Ti2MoC2Si (P63mc)

The starting structure is that of Ti3C2Si (P6_3/mmc), with 1/3 of the Ti replaced by Mo in one ordered arrangement.

Method
PBE: plane-wave DFT (VASP), gave the structure
PET-MAD-S 1.6: machine-learned potential, relaxed for itself

Computing times, on virtual CPUs of a shared server
Method | k-points | One run
PBE (VASP) | 11×11×2 | 2.2 min on 6 CPUs
LAK (VASP) | 11×11×2 | 8.2 min on 6 CPUs
PET-MAD-S 1.6 | n/a | under 1 s on 1 CPU
One run is the wall time to compute the 12-atom cell from scratch, at fixed geometry with those k-points, plus any analysis of its bands, orbitals and charges, which differs between methods.

The density of states is a broadened average over interpolated bands, and can be 20% or more from the value at the Fermi level itself. The formation energy's elemental references include diamond-cubic C.

Properties
Formation energy (eV/atom): PBE gives −0.686, PET-MAD-S 1.6 gives −0.753
Volume per atom (Å³): PBE gives 11.94, PET-MAD-S 1.6 gives 11.95
Bulk modulus (GPa): PET-MAD-S 1.6 gives 187
Density of states within 0.4 eV of E_F (states/eV per atom): PBE gives 0.36

It has no band gap in PBE, and the states at the Fermi level are mainly Mo d and Ti d.

Stability
At 0 K, PET-MAD-S 1.6 finds a vibration that is very soft or unstable.

Structure
{"space_group": "P63mc (No. 186)", "abc_angstrom": [3.075, 3.075, 17.489], "angles": [90, 90, 120], "sites": [["C", "2b", 0.3333, 0.6667, 0.4276], ["C", "2b", 0.3333, 0.6667, 0.073], ["Si", "2a", 0, 0, 0.2513], ["Ti", "2b", 0.6667, 0.3333, 0.1374], ["Ti", "2a", 0, 0, 0.4992], ["Mo", "2b", 0.6667, 0.3333, 0.3615]]}